Relaxed structures: InGa5PAs5

One point defect at a time was put into InGa5PAs5: Ga vacancy (site 2 of 5); Ga vacancy (site 3 of 5); F interstitial. The perfect cell has 24 atoms. Its lattice was held, and the atoms relaxed.

InGa5PAs5 (Pm), relaxed in r2SCAN:
{"group": "Pm", "cell": {"a": 6.992, "b": 4.035, "c": 9.879, "beta": 90.12}, "sites": [["As", "1a", 0.0006, 0, 0.7388], ["As", "1a", 0.3471, 0, 0.0861], ["As", "1a", 0.6653, 0, 0.4179], ["As", "1b", 0.1665, 0.5, 0.4121], ["As", "1b", 0.5018, 0.5, 0.7516], ["Ga", "1a", 0.3355, 0, 0.3331], ["Ga", "1a", 0.6654, 0, 0.6655], ["Ga", "1b", 0.1697, 0.5, 0.6616], ["Ga", "1b", 0.5068, 0.5, 0.0029], ["Ga", "1b", 0.829, 0.5, 0.3334], ["In", "1a", 0.9938, 0, 0.0034], ["P", "1b", 0.8185, 0.5, 0.0936]]}

InGa5PAs5 (Pm), relaxed in PBEsol:
{"group": "Pm", "cell": {"a": 6.976, "b": 4.028, "c": 9.857, "beta": 90.1}, "sites": [["As", "1a", 0.0006, 0, 0.739], ["As", "1a", 0.3469, 0, 0.086], ["As", "1a", 0.6654, 0, 0.4178], ["As", "1b", 0.1663, 0.5, 0.4121], ["As", "1b", 0.5018, 0.5, 0.7516], ["Ga", "1a", 0.3354, 0, 0.3332], ["Ga", "1a", 0.6654, 0, 0.6655], ["Ga", "1b", 0.1698, 0.5, 0.6618], ["Ga", "1b", 0.5068, 0.5, 0.0027], ["Ga", "1b", 0.8291, 0.5, 0.3333], ["In", "1a", 0.9935, 0, 0.0035], ["P", "1b", 0.8188, 0.5, 0.0935]]}

InGa5PAs5 (Pm), relaxed in r2SCAN+D4:
{"group": "Pm", "cell": {"a": 6.964, "b": 4.019, "c": 9.84, "beta": 90.12}, "sites": [["As", "1a", 0.0007, 0, 0.7387], ["As", "1a", 0.3472, 0, 0.0861], ["As", "1a", 0.6653, 0, 0.418], ["As", "1b", 0.1665, 0.5, 0.412], ["As", "1b", 0.5017, 0.5, 0.7516], ["Ga", "1a", 0.3355, 0, 0.3331], ["Ga", "1a", 0.6654, 0, 0.6656], ["Ga", "1b", 0.1698, 0.5, 0.6615], ["Ga", "1b", 0.5067, 0.5, 0.0028], ["Ga", "1b", 0.8291, 0.5, 0.3336], ["In", "1a", 0.9938, 0, 0.0033], ["P", "1b", 0.8185, 0.5, 0.0938]]}

A neutral Ga vacancy (site 2 of 5) in InGa5PAs5 (Pm), 24-atom cell, relaxed in r2SCAN:
23
Lattice="-6.9919 4.0349 -0.0071 6.9919 4.0349 0.0071 -0.0101 -4.0349 -9.8789" pbc="T T T"
In -6.957 0 -9.871
As -2.422 0 -9.018
As 4.554 0 -9.029
P 1.273 -2.028 -8.949
P 1.273 2.028 -8.949
Ga 4.618 0 -6.58
Ga -5.81 1.987 -6.562
Ga 1.182 2.048 -6.555
Ga -2.435 0 -6.525
As -1.193 2.012 -5.81
As 5.799 2.023 -5.802
As 2.31 0 -5.748
As 2.263 4.035 -5.551
Ga -1.187 2.047 -3.339
Ga 5.805 1.988 -3.332
Ga -4.631 4.035 -3.301
As 0.15 4.035 -2.687
As -0.003 0 -2.603
As -3.524 1.974 -2.49
As 3.468 2.061 -2.483
Ga 3.454 2.013 -0.009
In 0.086 4.035 -0.026
Ga 3.454 6.057 -0.009

A neutral Ga vacancy (site 2 of 5) in InGa5PAs5 (Pm), 24-atom cell, relaxed in PBEsol:
23
Lattice="-6.9764 4.028 -0.0059 6.9764 4.028 0.0059 -0.0084 -4.028 -9.8574" pbc="T T T"
In -6.938 0 -9.856
As -2.416 0 -9.011
As 4.546 0 -9.014
P 1.276 -2.026 -8.926
P 1.276 2.026 -8.926
Ga 4.602 0 -6.566
Ga -2.453 0 -6.514
Ga -5.793 1.964 -6.54
Ga 1.184 2.064 -6.534
As -1.192 2.005 -5.79
As 5.785 2.023 -5.784
As 2.297 0 -5.729
As 2.252 4.028 -5.435
Ga -1.185 2.059 -3.316
Ga -4.597 4.028 -3.276
Ga -1.185 5.997 -3.316
As 0.223 4.028 -2.706
As 0.004 0 -2.606
As -3.547 1.905 -2.518
As 3.429 2.123 -2.513
Ga 3.443 2.011 -0.037
In 0.091 4.028 -0.037
Ga 3.443 6.045 -0.037

A neutral Ga vacancy (site 2 of 5) in InGa5PAs5 (Pm), 24-atom cell, relaxed in r2SCAN+D4:
23
Lattice="-6.9642 4.0188 -0.0072 6.9642 4.0188 0.0072 -0.0102 -4.0188 -9.8398" pbc="T T T"
In -6.929 0 -9.834
As -2.415 0 -8.988
As 4.535 0 -8.995
P 1.269 -2.02 -8.91
P 1.269 2.02 -8.91
Ga 4.599 0 -6.555
Ga -2.431 0 -6.499
Ga -5.786 1.976 -6.531
Ga 1.178 2.042 -6.524
As -1.19 2.003 -5.786
As 5.774 2.016 -5.779
As 2.3 0 -5.723
As 2.251 4.019 -5.502
Ga -1.183 2.041 -3.323
Ga -4.606 4.019 -3.284
Ga -1.183 5.996 -3.323
As 0.169 4.019 -2.687
As -0.001 0 -2.596
As -3.519 1.947 -2.49
As 3.446 2.072 -2.483
Ga 3.44 2.007 -0.016
In 0.087 4.019 -0.029
Ga 3.44 6.031 -0.016

A neutral Ga vacancy (site 3 of 5) in InGa5PAs5 (Pm), 24-atom cell, relaxed in r2SCAN:
23
Lattice="-6.9919 4.0349 -0.0071 6.9919 4.0349 0.0071 -0.0101 -4.0349 -9.8789" pbc="T T T"
Ga 3.407 -2.017 -9.828
In 0.098 -0.072 -9.797
In -6.894 0.072 -9.804
Ga 3.452 2.017 -9.837
As -2.405 0.003 -9.044
As 4.586 -0.003 -9.037
P 1.263 2.017 -8.965
P 1.32 -2.017 -8.768
Ga -2.387 -0.006 -6.589
Ga 4.605 0.006 -6.582
Ga 1.201 2.017 -6.592
As 2.267 -0.075 -5.811
As -1.179 2.017 -5.828
As 5.805 2.017 -5.79
As 2.267 4.11 -5.811
Ga 2.333 -0.008 -3.364
Ga -1.192 2.017 -3.355
Ga 2.333 4.043 -3.364
Ga 5.799 2.017 -3.333
As 0 0.008 -2.57
As 0 4.027 -2.57
As -3.515 2.017 -2.467
As 3.463 2.017 -2.462

A neutral Ga vacancy (site 3 of 5) in InGa5PAs5 (Pm), 24-atom cell, relaxed in PBEsol:
23
Lattice="-6.9764 4.028 -0.0059 6.9764 4.028 0.0059 -0.0084 -4.028 -9.8574" pbc="T T T"
Ga 3.387 -2.014 -9.812
In 0.117 -0.092 -9.756
In -6.859 0.092 -9.762
Ga 3.45 2.014 -9.82
As -2.392 0.004 -9.017
As 4.584 -0.004 -9.011
P 1.262 2.014 -8.941
P 1.34 -2.014 -8.641
Ga 1.216 2.014 -6.563
Ga -2.389 -0.033 -6.55
Ga 4.588 0.033 -6.544
As 2.213 -0.152 -5.847
As -1.179 2.014 -5.828
As 5.899 2.014 -5.806
As 2.213 4.18 -5.847
Ga 2.316 -0.019 -3.386
Ga -1.189 2.014 -3.356
Ga 2.316 4.047 -3.386
Ga 5.778 2.014 -3.335
As -0.002 0.008 -2.552
As -0.002 4.02 -2.552
As -3.511 2.014 -2.47
As 3.436 2.014 -2.483

A neutral Ga vacancy (site 3 of 5) in InGa5PAs5 (Pm), 24-atom cell, relaxed in r2SCAN+D4:
23
Lattice="-6.9642 4.0188 -0.0072 6.9642 4.0188 0.0072 -0.0102 -4.0188 -9.8398" pbc="T T T"
Ga 3.39 -2.009 -9.789
In 0.101 -0.078 -9.753
In -6.863 0.078 -9.76
Ga 3.438 2.009 -9.802
As -2.396 0.003 -9.008
As 4.568 -0.003 -9.001
P 1.257 2.009 -8.929
P 1.319 -2.009 -8.698
Ga -2.379 -0.011 -6.559
Ga 4.585 0.011 -6.552
Ga 1.2 2.009 -6.562
As 2.246 -0.095 -5.801
As -1.174 2.009 -5.809
As 5.808 2.009 -5.774
As 2.246 4.114 -5.801
Ga 2.321 -0.011 -3.358
Ga 2.321 4.03 -3.358
Ga -1.188 2.009 -3.344
Ga 5.777 2.009 -3.32
As 0 0.009 -2.557
As 0 4.01 -2.557
As -3.502 2.009 -2.46
As 3.445 2.009 -2.457

A neutral F interstitial in InGa5PAs5 (Pm), 24-atom cell, relaxed in r2SCAN:
25
Lattice="-6.9919 4.0349 -0.0071 6.9919 4.0349 0.0071 -0.0101 -4.0349 -9.8789" pbc="T T T"
Ga -3.48 -2.017 -9.872
Ga -3.468 2.017 -9.864
As -2.37 0.021 -9.04
As 4.622 -0.021 -9.033
P 1.301 2.017 -9
P 1.38 -2.017 -8.939
Ga -2.246 0.052 -6.617
Ga -5.693 2.017 -6.603
Ga 1.233 2.017 -6.649
Ga -2.246 3.982 -6.617
As 5.898 2.017 -5.889
As 2.432 0.019 -5.792
As 2.432 4.016 -5.792
As -1.07 2.017 -5.718
Ga 5.884 2.017 -3.44
Ga -4.552 4.029 -3.368
Ga 2.44 4.041 -3.361
Ga -1.074 2.017 -3.094
As 0.118 -0.076 -2.667
As 0.118 4.111 -2.667
As -3.465 2.017 -2.492
As 3.572 2.017 -2.481
F -0.962 2.017 -0.93
In 0.092 0.066 -0.045
In 0.092 3.969 -0.045

A neutral F interstitial in InGa5PAs5 (Pm), 24-atom cell, relaxed in PBEsol:
25
Lattice="-6.9764 4.028 -0.0059 6.9764 4.028 0.0059 -0.0084 -4.028 -9.8574" pbc="T T T"
Ga -3.447 -2.014 -9.859
Ga -3.461 2.014 -9.847
As -2.355 0.026 -9.021
As 4.622 -0.026 -9.015
P 1.319 2.014 -8.98
P 1.368 -2.014 -8.93
Ga -2.237 0.059 -6.602
Ga -5.68 2.014 -6.593
Ga 1.231 2.014 -6.637
Ga -2.237 3.969 -6.602
As 5.885 2.014 -5.881
As 2.427 0.02 -5.784
As 2.427 4.008 -5.784
As -1.061 2.014 -5.688
Ga 5.868 2.014 -3.435
Ga -4.546 4.024 -3.363
Ga 2.43 4.032 -3.357
Ga -1.078 2.014 -3.085
As 0.114 -0.074 -2.65
As 0.114 4.102 -2.65
As -3.465 2.014 -2.49
As 3.562 2.014 -2.478
F -0.999 2.014 -0.926
In 0.104 0.047 -0.036
In 0.104 3.981 -0.036

A neutral F interstitial in InGa5PAs5 (Pm), 24-atom cell, relaxed in r2SCAN+D4:
25
Lattice="-6.9642 4.0188 -0.0072 6.9642 4.0188 0.0072 -0.0102 -4.0188 -9.8398" pbc="T T T"
Ga -3.461 -2.009 -9.834
Ga -3.454 2.009 -9.826
As -2.359 0.023 -9.004
As 4.605 -0.023 -8.997
P 1.3 2.009 -8.964
P 1.374 -2.009 -8.903
Ga -2.238 0.052 -6.59
Ga -5.671 2.009 -6.575
Ga 1.228 2.009 -6.621
Ga -2.238 3.967 -6.59
As 5.875 2.009 -5.868
As 2.422 0.02 -5.769
As 2.422 3.999 -5.769
As -1.066 2.009 -5.695
Ga 5.857 2.009 -3.427
Ga -4.535 4.013 -3.353
Ga 2.429 4.024 -3.346
Ga -1.071 2.009 -3.09
As 0.116 -0.076 -2.658
As 0.116 4.094 -2.658
As -3.452 2.009 -2.483
As 3.557 2.009 -2.47
F -0.964 2.009 -0.923
In 0.094 0.062 -0.044
In 0.094 3.957 -0.044
